Crystal record: Mg3Cd2Zn3S8 (Cmm2)

Mg3Cd2Zn3S8 was built from Mg3Cd2Zn3Se8 (Cmm2; itself made from CdZn3Se4 by substitution) by replacing Se by S.

VASP relaxed the cell in r2SCAN, with PBE PAW potentials (Mg, S, Zn, Cd), a 450 eV cutoff, Gaussian smearing of 0.02 eV. That geometry also served for the hybrid PBE0@PBE (GPAW). A copy was also relaxed with PBEsol (VASP).

Computing times, on virtual CPUs of a shared server
Method | k-points | One run
r2SCAN (VASP) | 5×5×2 | not given
PBEsol (VASP) | 5×5×2 | not given
GLLB-SC (GPAW) | 5×5×2 | 61 s on 6 CPUs
PBE0@PBE (GPAW) | 3×3×1 | 2.7 min on 4 CPUs
One run is the wall time to compute the 16-atom cell from scratch, at fixed geometry with those k-points, plus any analysis of its bands, orbitals and charges, which differs between methods.

The formation energy's elemental references include the S8 molecule.

The crystal is orthorhombic (Cmm2). Its primitive cell in extended XYZ format, in Å:
16
Lattice="-3.9621 -3.9617 0 -3.9621 3.9617 0 0 0 -11.2406" pbc="T T T"
Mg -1.981 -1.981 -8.474
Mg -1.981 1.981 -8.474
Mg -3.962 0 -5.543
Zn -3.962 0 -0.079
Zn -1.981 -1.981 -2.767
Zn -1.981 1.981 -2.767
S -2.04 0 -7.052
S -5.884 0 -7.052
S -3.962 1.865 -9.89
S -3.962 -1.865 -9.89
S -2.083 0 -1.49
S -5.841 0 -1.49
S -3.962 1.938 -4.049
S -3.962 -1.938 -4.049
Cd 0 0 -0.063
Cd 0 0 -5.557

Property | r2SCAN | PBE0@PBE | PBEsol
Band gap (eV) | 2.75 | 3.98 | 2.12
Formation energy (eV/atom) | −1.175 | n/a | −0.979
Volume per atom (Å³) | 22.05 | n/a | 21.75
Harmonic-mean electron mass (m_e) | 0.224 | n/a | 0.193
Harmonic-mean hole mass (m_e) | 0.56 | n/a | 0.49

In r2SCAN the gap is direct; the valence edge is mainly S p; the conduction edge is mainly S s and Zn s.

At 0 K, the machine-learned potential PET-OMat-S finds no imaginary vibration in a supercell of 64 atoms.